Crystal record: PrFe3In2 (P6/mmm)

The starting structure is that of TmNi3Ga2 (P6/mmm), with Tm replaced by Pr, Ni replaced by Fe, and Ga replaced by In.

Method
VASP relaxed the atoms and the lattice in PBE, with PBE PAW potentials (Fe_pv, In_d, Pr_3), a 520 eV cutoff, Gaussian smearing of 0.1 eV and 3×3×6 k-points along the computed cell's own vectors. The spins are collinear and spin–orbit coupling is left out, so no moment has an orbital part. An atom's moment is the part within a sphere round it, so the atoms' moments needn't add up to the cell's. In a test, such moments on V to Ni lay typically 0.2 to 0.4 μB from measured ordered moments. In a test, a search of spin orders like the one below ended with antiparallel spins for three in four known antiferromagnets, and with parallel ones for seven in eight ferromagnets.

Computing times, on virtual CPUs of a shared server
Method | k-points | Work | Runs | Total CPU time
PBE (VASP) | 3×3×6 | 1 cell of 18 atoms, relaxed | 5 | 3.4 h
A total includes any relaxation, mostly from another method's geometry, and further runs for band edges, spin states, other properties or references, whose cells and meshes can differ.

The 4f electrons of Pr are frozen in the core, as in Pr³⁺, so no computed moment includes theirs. By Hund's rules the free ion has 3.2 μB, from spin and orbit together, and a crystal's field can lower that. The PBE formation energy is against the pure elements, each relaxed by the same method, and has no fitted corrections. In a test on known compounds, such values lay typically 0.05 eV per atom from measured enthalpies, and over 0.18 in one case of ten.

Results
Net spin moment of the 18-atom cell, without the 4f electrons of Pr: PBE gives 17.82 μB
Formation energy: PBE gives 0.051 eV/atom
Volume: PBE gives 18.82 Å³ per atom

In PBE the state given has parallel spins, and no gap or one of under 0.1 eV. Its spins started with sizes of 3 μB on Fe. The crystal was first relaxed from a start with parallel spins, and two other patterns of signs were then tried at that geometry. The first state is the one given. The nearest other had antiparallel spins that don't cancel, with a net moment of 14.35 μB for this cell, and lay 53 meV per atom of Fe above it. An order that wasn't tried may lie lower. The relaxation kept the symmetry of the atoms and their starting spins. Any distortions of under 0.02 Å were then averaged out.

As the formation energy is positive, the crystal is unstable against its elements in this method.

Structure
The crystal is hexagonal (P6/mmm). Its 18-atom cell in JSON:
{"lattice_angstrom": [[9.3767, 0.0, 0.0], [-4.6884, 8.1205, 0.0], [0.0, 0.0, 4.4485]], "species": ["Fe", "Fe", "Fe", "Fe", "Fe", "Fe", "Fe", "Fe", "Fe", "In", "In", "In", "In", "In", "In", "Pr", "Pr", "Pr"], "fractional": [[0.5, 0.5, 0.0], [0.5, 0.0, 0.0], [0.0, 0.5, 0.0], [0.8108, 0.1892, 0.0], [0.8108, 0.6216, 0.0], [0.3784, 0.1892, 0.0], [0.1892, 0.8108, 0.0], [0.6216, 0.8108, 0.0], [0.1892, 0.3784, 0.0], [0.6841, 0.6841, 0.5], [0.3159, 0.0, 0.5], [0.0, 0.3159, 0.5], [0.3159, 0.3159, 0.5], [0.6841, 0.0, 0.5], [0.0, 0.6841, 0.5], [0.0, 0.0, 0.0], [0.6667, 0.3333, 0.5], [0.3333, 0.6667, 0.5]]}

Spin moments in μB, without the 4f electrons of Pr, in the same order of atoms:
PBE: 2.26 2.26 2.26 2.23 2.23 2.23 2.23 2.23 2.23 −0.08 −0.08 −0.08 −0.08 −0.08 −0.08 −0.29 −0.24 −0.24